Computed properties of Pd4AgLi (Pmmm)

Pd4AgLi was built from Pd4AgZn (Pmmm) by replacing Zn by Li.

The geometry is from r2SCAN (our DFT code, 500 eV cutoff) under symmetry constraints. Single-point runs followed with PBEsol+SOC (VASP). Values from the hybrid HSE06 (our DFT code) and PBEsol (our DFT code) follow a separate relaxation.

Computing times, on virtual CPUs of a shared AMD EPYC server
Method | k-points | One run
r2SCAN (our DFT code) | 14×10×5 | 78 s on 1 CPU
r2SCAN (GPAW) | 14×10×5 | not given
PBEsol (our DFT code) | 14×10×5 | 54 s on 1 CPU
PBEsol+SOC (VASP) | 14×10×5 | not given
revTPSS (VASP) | 14×10×5 | not given
HSE06 (our DFT code) | 11×8×4 | 85 s on 4 CPUs
PBEsol+DMFT (w2dynamics) | 12×10×4 | not given
One run is the wall time to compute the 6-atom cell from scratch, at fixed geometry with those k-points, plus any analysis of its bands, orbitals and charges, which differs between methods. DMFT's k-points and times are for primitive cells, which can have fewer atoms, and one run covers its bands and all the iterations of its loop.

HSE06 tends to make a metal's bands too wide and its moments too large, so a GGA is often nearer to measurement. The density of states is a broadened average over interpolated bands, and can be 20% or more from the value at the Fermi level itself.

The crystal is orthorhombic (Pmmm). Its primitive cell in JSON:
{"lattice_angstrom": [[2.7514, 0.0, 0.0], [0.0, 3.948, 0.0], [0.0, 0.0, 8.2741]], "species": ["Li", "Pd", "Pd", "Pd", "Pd", "Ag"], "fractional": [[0.5, 0.5, 0.5], [0.0, 0.0, 0.3412], [0.0, 0.0, 0.6588], [0.5, 0.5, 0.1768], [0.5, 0.5, 0.8232], [0.0, 0.0, 0.0]]}

Property | Method and value
Formation energy (eV/atom) | r2SCAN gives −0.150, HSE06 gives −0.214, PBEsol gives −0.122
Volume per atom (Å³) | r2SCAN gives 14.98, HSE06 gives 15.12, PBEsol gives 14.59
Bulk modulus (GPa) | PBEsol gives 146
Density of states at E_F (states/eV per atom) | r2SCAN gives 0.91, HSE06 gives 0.48, PBEsol gives 1.07, PBEsol+SOC gives 1.09
Shear modulus (GPa) | PBEsol gives 43
Debye temperature from elasticity (K) | PBEsol gives 282
Highest phonon at Γ (cm⁻¹) | r2SCAN gives 359, HSE06 gives 344, PBEsol gives 379

It has no band gap in r2SCAN, and the states at the Fermi level are mainly Pd d. It has none in HSE06 either. Dynamical mean-field theory (PBEsol+DMFT in w2dynamics; U = 5.1 eV and J = 0.7 eV on Pd d) describes the paramagnet at 600 K. Such results depend on U and J. The paramagnet is a Fermi liquid. It has a mass enhancement of 1.1 and no large unscreened d moment.

At 0 K, r2SCAN finds no imaginary vibration at the zone centre.